SnW3Se8 (P-3m1)

This crystal was derived from TeSe2 (C2) by replacing Te by Sn, then replacing 75% of the Sn by W in an ordered pattern.

Method
r2SCAN+rVV10: meta-GGA DFT (our DFT code), gave the structure
rVV10: plane-wave DFT (VASP), relaxed for itself
LDA+SOC: plane-wave DFT (our DFT code), at the r2SCAN+rVV10 geometry
HLE17: meta-GGA DFT (VASP), at the r2SCAN+rVV10 geometry

Computing times, on virtual CPUs of a shared AMD EPYC server
Method | k-points | One run
r2SCAN+rVV10 (our DFT code) | 5×5×5 | 85 s on 1 CPU
r2SCAN+rVV10 (VASP) | 5×5×5 | not given
rVV10 (VASP) | 5×5×5 | not given
LDA+SOC (our DFT code) | 5×5×5 | 2.3 min on 6 CPUs
HLE17 (VASP) | 5×5×5 | not given
rSCAN (VASP) | 5×5×5 | not given
HISS (our DFT code) | 3×3×3 | 82 s on 2 CPUs
HSE06 (our DFT code) | 3×3×3 | 80 s on 2 CPUs
One run is the wall time to compute the 12-atom cell from scratch, at fixed geometry with those k-points, plus any analysis of its bands, orbitals and charges, which differs between methods.

A machine-learned potential finds that this structure, once disturbed, distorts and gains at least 103 meV per atom. HLE17 is the meta-GGA TPSS with its exchange raised by a quarter and its correlation halved, for band gaps. The density of states is a broadened average over interpolated bands, and can be 20% or more from the value at the Fermi level itself.

Structure
The crystal is trigonal (P-3m1). Its primitive cell in extended XYZ format, in Å:
12
Lattice="-0.0672 0 6.0897 6.2057 -3.5831 0.0685 6.2057 3.5831 0.0685" pbc="T T T"
Se 3.976 0.312 4.572
Se 7.245 2.2 4.608
Se 7.245 -1.575 4.608
Se 10.293 0.312 4.656
Se 2.051 0.312 1.571
Se 5.099 2.2 1.618
Se 5.099 -1.575 1.618
Se 8.368 0.312 1.654
W 6.206 -3.271 0.068
W 9.309 -1.479 0.103
W 3.103 -1.479 0.034
Sn 6.206 0.312 0.068

Properties
Method | Formation energy (eV/atom) | Volume per atom (Å³) | Density of states within 0.4 eV of E_F (states/eV per atom)
r2SCAN+rVV10 | −0.236 | 22.57 | 0.52
rVV10 | −0.134 | 23.61 | 0.63
LDA+SOC | n/a | n/a | 0.57
HLE17 | n/a | n/a | 0.65

It has no band gap in r2SCAN+rVV10, and the states at the Fermi level are mainly W d and Se p.